Relaxed structures: Ta2O5

In Ta2O5, a fraction x of the Ta atoms was replaced by Nb. Every composition used one cell of 7 atoms with 2 of these sites, and the atoms and the lattice relaxed.

TaNbO5 (Amm2), relaxed in PBE:
{"group": "Amm2", "cell": {"a": 3.881, "b": 3.862, "c": 13.161}, "sites": [["Nb", "2a", 0, 0, 0.3576], ["O", "2a", 0, 0, 0.1839], ["O", "2a", 0, 0, 0.5001], ["O", "2a", 0, 0, 0.8143], ["O", "2b", 0.5, 0, 0.3499], ["O", "2b", 0.5, 0, 0.6458], ["Ta", "2a", 0, 0, 0.6483]]}
